Relaxed structures: MgPd6Au

Biaxial strain was applied to MgPd6Au in the (110) plane. Positive strain is tensile. The atoms and the rest of the lattice relaxed, so that the only stress is the imposed one.

MgPd6Au (P4/mmm), +1.5% biaxial strain in the (110) plane, relaxed in PBEsol (VASP):
{"group": "Cmmm", "cell": {"a": 5.454, "b": 5.611, "c": 7.965}, "sites": [["Au", "2d", 0, 0, 0.5], ["Mg", "2a", 0, 0, 0], ["Pd", "2b", 0, 0.5, 0], ["Pd", "2c", 0, 0.5, 0.5], ["Pd", "8m", 0.25, 0.25, 0.2476]]}

MgPd6Au (P4/mmm), +3% biaxial strain in the (110) plane, relaxed in PBEsol (VASP):
{"group": "Cmmm", "cell": {"a": 5.397, "b": 5.694, "c": 8.083}, "sites": [["Au", "2d", 0, 0, 0.5], ["Mg", "2a", 0, 0, 0], ["Pd", "2b", 0, 0.5, 0], ["Pd", "2c", 0, 0.5, 0.5], ["Pd", "8m", 0.25, 0.25, 0.2483]]}

MgPd6Au (P4/mmm), +4.5% biaxial strain in the (110) plane, relaxed in PBEsol (VASP):
{"group": "Cmmm", "cell": {"a": 5.351, "b": 5.777, "c": 8.2}, "sites": [["Au", "2d", 0, 0, 0.5], ["Mg", "2a", 0, 0, 0], ["Pd", "2b", 0, 0.5, 0], ["Pd", "2c", 0, 0.5, 0.5], ["Pd", "8m", 0.25, 0.25, 0.249]]}

MgPd6Au (P4/mmm), +4.5% biaxial strain in the (110) plane, other dimensions held, relaxed in PBEsol (VASP):
{"group": "Cmmm", "cell": {"a": 5.528, "b": 5.777, "c": 8.2}, "sites": [["Au", "2d", 0, 0, 0.5], ["Mg", "2a", 0, 0, 0], ["Pd", "2b", 0, 0.5, 0], ["Pd", "2c", 0, 0.5, 0.5], ["Pd", "8m", 0.25, 0.25, 0.2498]]}
